Relaxed structures: InAl5P4Sb2

In InAl5P4Sb2, one P atom in 12 (site 2 of 4) was replaced by Si, As or Te. All runs used one cell of 36 atoms, in which the atoms and the lattice relaxed.

InAl5P4Sb2 (P1), relaxed in r2SCAN (VASP):
36
Lattice="-1.8768 4.0661 7.9569 -8.892 6.0991 0.0055 -8.8923 -6.0996 0.0056" pbc="T T T"
P -13.421 -2.033 1.135
P -4.528 0 1.129
P -13.421 2.033 1.134
Al -12.167 0 1.368
Al -3.275 2.033 1.363
Al -12.167 4.066 1.368
Sb -7.932 -2.033 2.322
Sb -7.932 2.033 2.322
Sb -7.932 6.099 2.322
Al -6.317 0 2.712
Al -15.209 2.033 2.718
Al -6.317 4.066 2.712
P -11.311 -0.001 3.608
P -2.419 2.033 3.602
P -11.311 4.066 3.608
Al -10.045 -2.034 3.88
Al -10.045 2.032 3.88
Al -10.044 6.099 3.88
P -5.4 0 4.931
P -14.292 2.033 4.936
P -5.4 4.066 4.93
Al -13.048 -0.001 5.29
Al -4.156 2.033 5.284
Al -13.048 4.066 5.29
Sb -9.066 2.033 6.276
Sb -17.958 4.066 6.282
Sb -9.066 6.1 6.276
In -7.283 0 6.68
In -16.175 2.033 6.685
In -7.283 4.066 6.68
P -12.332 -0.001 7.621
P -12.332 4.065 7.621
P -12.332 8.132 7.621
Al -2.161 4.065 7.947
Al -11.053 2.032 7.952
Al -11.053 6.098 7.952

InAl5P4Sb2 (P1), relaxed in PBEsol (VASP):
36
Lattice="-1.8738 4.0629 7.9444 -8.8651 6.094 0.0085 -8.8659 -6.0951 0.0086" pbc="T T T"
P -13.381 -2.032 1.131
P -4.516 0 1.122
P -13.381 2.031 1.131
Al -12.133 -0.001 1.367
Al -3.267 2.031 1.358
Al -12.133 4.062 1.367
Sb -7.907 -2.031 2.322
Sb -7.907 2.032 2.322
Sb -7.907 6.095 2.322
Al -6.296 0 2.712
Al -15.162 2.031 2.72
Al -6.296 4.063 2.712
P -11.281 -0.001 3.606
P -2.416 2.031 3.597
P -11.281 4.062 3.605
Al -10.019 -2.033 3.874
Al -10.018 2.03 3.874
Al -10.018 6.093 3.874
P -5.386 0 4.93
P -14.251 2.031 4.939
P -5.386 4.063 4.93
Al -13.01 -0.001 5.289
Al -4.145 2.031 5.28
Al -13.01 4.062 5.289
Sb -9.037 2.031 6.27
Sb -17.902 4.062 6.278
Sb -9.037 6.094 6.27
In -7.262 0 6.67
In -16.128 2.031 6.679
In -7.262 4.063 6.67
P -12.297 -0.001 7.613
P -12.297 4.062 7.613
P -12.297 8.125 7.613
Al -11.025 2.03 7.945
Al -2.159 4.062 7.936
Al -11.024 6.093 7.945

Si substituting for P (site 2 of 4) in InAl5P4Sb2 (P1), 1 in 12, relaxed in r2SCAN (VASP):
36
Lattice="-1.8867 4.0046 7.992 -9.0221 6.0082 -0.0149 -9.021 -6.0065 -0.0141" pbc="T T T"
Al -9.351 -1.991 -0.013
Al -0.32 -0.012 0.023
Al -9.33 2.003 0.019
P -4.608 0.002 1.131
P -13.621 1.999 1.073
P -13.643 -1.999 1.154
Al -12.339 4.002 1.35
Al -12.334 -0.004 1.363
Al -3.32 2.01 1.379
Sb -8.059 -2.008 2.278
Sb -8.047 2.01 2.33
Sb -8.051 6.005 2.296
Al -15.426 2.004 2.648
Al -6.414 -0.009 2.703
Al -6.405 4.014 2.748
P -11.453 -0.02 3.602
P -2.454 2.002 3.622
P -11.451 4.029 3.586
Al -10.158 -2.011 3.851
Al -10.19 2.003 3.857
Al -10.159 6.019 3.854
P -5.466 0.014 4.909
Si -14.471 2.004 4.878
P -5.472 3.99 4.959
Al -13.209 -0.011 5.302
Al -4.208 1.998 5.302
Al -13.207 4.021 5.284
Sb -9.221 1.997 6.287
Sb -18.255 3.964 6.284
Sb -9.232 6.06 6.303
In -7.313 -0.029 6.673
In -16.248 2.009 6.684
In -7.336 4.031 6.71
P -12.509 4.027 7.643
P -12.517 8.003 7.627
P -12.505 -0.014 7.658

Si substituting for P (site 2 of 4) in InAl5P4Sb2 (P1), 1 in 12, relaxed in PBEsol (VASP):
36
Lattice="-1.8842 3.9957 7.9805 -9.0029 5.9952 -0.0133 -9.0015 -5.993 -0.0124" pbc="T T T"
Al -9.334 -1.985 -0.014
Al -0.321 -0.014 0.024
Al -9.309 2 0.025
P -4.602 0.003 1.121
P -13.593 1.993 1.061
P -13.617 -1.994 1.15
Al -12.315 3.994 1.347
Al -12.307 -0.005 1.363
Al -3.314 2.006 1.376
Sb -8.042 -2.006 2.272
Sb -8.029 2.007 2.331
Sb -8.032 5.992 2.293
Al -15.385 2 2.641
Al -6.396 -0.01 2.7
Al -6.386 4.007 2.753
P -11.433 -0.022 3.6
P -2.455 1.998 3.617
P -11.43 4.023 3.583
Al -10.134 -2.009 3.847
Al -10.136 6.009 3.85
Al -10.171 1.999 3.854
P -5.459 0.011 4.905
Si -14.436 2 4.873
P -5.465 3.983 4.963
Al -13.176 -0.014 5.302
Al -4.201 1.993 5.299
Al -13.174 4.016 5.282
Sb -9.199 1.991 6.281
Sb -18.214 3.947 6.281
Sb -9.211 6.058 6.298
In -7.303 -0.032 6.658
In -16.208 2.006 6.678
In -7.331 4.026 6.699
P -12.482 -0.014 7.649
P -12.487 4.021 7.632
P -12.495 7.984 7.617

As substituting for P (site 2 of 4) in InAl5P4Sb2 (P1), 1 in 12, relaxed in r2SCAN (VASP):
36
Lattice="-1.8784 4.0746 7.9714 -8.9085 6.1119 0.0032 -8.9088 -6.1124 0.0035" pbc="T T T"
Al -9.194 2.036 0.005
P -4.536 0 1.13
P -13.439 2.038 1.112
P -13.448 -2.038 1.155
Al -12.192 -0.001 1.371
Al -3.282 2.036 1.368
Al -12.188 4.076 1.366
Sb -7.953 -2.027 2.307
Sb -7.943 2.04 2.331
Sb -7.947 6.099 2.316
Al -15.261 2.038 2.649
Al -6.327 0.001 2.71
Al -6.325 4.073 2.734
P -11.32 -0.008 3.61
P -2.419 2.037 3.609
P -11.318 4.082 3.606
Al -10.055 -2.045 3.879
Al -10.061 2.037 3.887
Al -10.054 6.118 3.881
P -5.407 0.014 4.929
As -14.328 2.038 4.94
P -5.408 4.06 4.951
Al -13.042 -0.047 5.31
Al -4.16 2.035 5.294
Al -13.042 4.123 5.303
Sb -9.079 2.037 6.285
Sb -18.003 4.085 6.29
Sb -9.094 6.102 6.29
In -7.292 -0.002 6.676
In -16.252 2.038 6.742
In -7.298 4.076 6.696
P -12.349 -0.006 7.646
P -12.352 4.083 7.64
P -12.353 8.145 7.631
Al -11.077 2.042 7.955
Al -2.169 4.068 7.964

As substituting for P (site 2 of 4) in InAl5P4Sb2 (P1), 1 in 12, relaxed in PBEsol (VASP):
36
Lattice="-1.8757 4.0717 7.9594 -8.8824 6.1075 0.0065 -8.8832 -6.1087 0.0068" pbc="T T T"
Al -9.169 2.034 0.012
P -4.523 0 1.123
P -13.399 2.036 1.107
P -13.41 -2.037 1.153
Al -12.159 -0.002 1.371
Al -3.275 2.035 1.365
Al -12.154 4.073 1.365
Sb -7.928 -2.025 2.306
Sb -7.917 2.039 2.332
Sb -7.922 6.094 2.315
Al -15.215 2.037 2.647
Al -6.307 0.001 2.709
Al -6.304 4.07 2.736
P -11.29 -0.009 3.607
P -2.417 2.035 3.604
P -11.288 4.079 3.603
Al -10.029 -2.045 3.873
Al -10.036 2.034 3.883
Al -10.028 6.114 3.875
P -5.394 0.014 4.927
As -14.289 2.036 4.943
P -5.395 4.057 4.953
Al -13.002 -0.05 5.31
Al -4.149 2.033 5.291
Al -13.003 4.122 5.303
Sb -9.05 2.034 6.28
Sb -17.951 4.083 6.287
Sb -9.068 6.097 6.284
In -7.271 -0.004 6.666
In -16.209 2.036 6.739
In -7.278 4.073 6.687
P -12.315 -0.006 7.64
P -12.319 4.08 7.633
P -12.319 8.138 7.623
Al -11.051 2.041 7.947
Al -2.169 4.065 7.954

Te substituting for P (site 2 of 4) in InAl5P4Sb2 (P1), 1 in 12, relaxed in r2SCAN (VASP):
36
Lattice="-1.886 4.0857 7.9991 -8.9514 6.1258 0.0032 -8.9574 -6.1346 0.0035" pbc="T T T"
Al -9.25 2.038 0.024
P -4.549 -0.005 1.136
P -13.49 2.041 1.085
P -13.512 -2.052 1.214
Al -12.254 -0.005 1.377
Al -3.296 2.031 1.376
Al -12.237 4.086 1.365
Sb -8.003 -1.993 2.296
Sb -7.967 2.045 2.342
Sb -7.992 6.078 2.31
Al -15.416 2.041 2.434
Al -6.336 0.009 2.705
Al -6.344 4.071 2.777
P -11.353 -0.017 3.614
P -2.427 2.04 3.615
P -11.345 4.09 3.606
Al -10.112 -2.075 3.867
Al -10.094 2.036 3.898
Al -10.106 6.146 3.878
P -5.429 0.043 4.924
Te -14.467 2.039 4.971
P -5.435 4.042 4.985
Al -4.156 2.038 5.315
Al -12.989 4.292 5.343
Al -12.99 -0.213 5.361
Sb -9.178 -1.976 6.294
Sb -9.118 2.039 6.307
Sb -9.177 6.053 6.306
In -7.303 0.001 6.672
In -7.317 4.073 6.735
In -16.572 2.033 6.981
P -12.398 -0.009 7.694
P -12.407 4.095 7.681
P -12.404 8.157 7.657
Al -11.133 2.051 7.968
Al -2.198 4.07 7.987

Te substituting for P (site 2 of 4) in InAl5P4Sb2 (P1), 1 in 12, relaxed in PBEsol (VASP):
36
Lattice="-1.8817 4.0828 7.9849 -8.9263 6.1178 0.0061 -8.9322 -6.1264 0.0027" pbc="T T T"
Al -9.228 2.034 0.029
P -4.535 -0.005 1.128
P -13.448 2.04 1.079
P -13.476 -2.048 1.204
Al -12.222 -0.006 1.372
Al -3.29 2.03 1.37
Al -12.201 4.082 1.362
Sb -7.979 -1.985 2.294
Sb -7.94 2.044 2.337
Sb -7.967 6.066 2.309
Al -15.372 2.039 2.432
Al -6.315 0.011 2.702
Al -6.322 4.066 2.777
P -11.322 -0.014 3.605
P -2.428 2.038 3.607
P -11.313 4.082 3.599
Al -10.089 -2.072 3.855
Al -10.064 2.033 3.89
Al -10.083 6.139 3.867
P -5.418 0.044 4.919
Te -14.433 2.037 4.97
P -5.422 4.038 4.985
Al -4.144 2.036 5.31
Al -12.95 4.286 5.339
Al -12.95 -0.21 5.356
Sb -9.155 -1.959 6.281
Sb -9.086 2.038 6.298
Sb -9.153 6.039 6.294
In -7.279 0.004 6.663
In -7.295 4.07 6.725
In -16.537 2.035 6.966
P -12.369 8.147 7.645
P -12.363 -0.003 7.684
P -12.373 4.089 7.671
Al -11.102 2.051 7.956
Al -2.197 4.068 7.977
